Computed properties of Bi2PCl2I (Pmn21)

The starting structure is that of BiSI (Pnma), with S replaced by equal parts of P and Cl and half of the I replaced by Cl in one ordered arrangement.

How was it computed?
GPAW relaxed the cell in PBE+D3(BJ), with GPAW's PBE PAW data sets, plane waves to 500 eV, Gaussian smearing of 0.02 eV, D3(BJ) dispersion. That geometry also served for the hybrid HSE06 (VASP). A copy was also relaxed with the machine-learned potential SevenNet-l3i5+D3(BJ).

Computing times, on virtual CPUs of a shared server
Method | k-points | One run
PBE+D3(BJ) (GPAW) | 7×3×3 | 3.5 min on 2 CPUs
HSE06 (VASP) | 4×2×2 | not given
SevenNet-l3i5+D3(BJ) | n/a | under 1 s on 1 CPU
One run is the wall time to compute the 12-atom cell from scratch, at fixed geometry with those k-points, plus any analysis of its bands, orbitals and charges, which differs between methods.

Spin-orbit coupling is left out of the properties listed below, though the crystal holds Bi and I. The formation energy's elemental references include the I2 molecule and orthorhombic P.

Where are the atoms?
The crystal is orthorhombic (Pmn21). Its primitive cell in extended XYZ format, in Å:
12
Lattice="4.1508 0 0 0 10.8285 0 0 0 8.208" pbc="T T T"
P 0 3.975 5.223
P 2.075 6.854 1.119
Cl 0 9.32 7.201
Cl 2.075 1.508 3.097
Cl 2.075 1.39 6.821
Cl 0 9.438 2.717
I 2.075 7.25 5.011
I 0 3.579 0.907
Bi 2.075 9.445 0.899
Bi 0 6.173 7.676
Bi 2.075 4.655 3.572
Bi 0 1.383 5.003

What is known of its stability?
At 0 K, local-orbital LDA in the program CP2K finds no imaginary vibration at the zone centre.

What does the calculation predict?
Property | PBE+D3(BJ) | HSE06 | SevenNet-l3i5+D3(BJ)
Band gap (eV) | 0.96 | 1.54 | n/a
Formation energy (eV/atom) | −0.602 | n/a | −0.624
Volume per atom (Å³) | 30.74 | n/a | 30.70
Bulk modulus (GPa) | 20 | n/a | 23

In PBE+D3(BJ) the gap is indirect.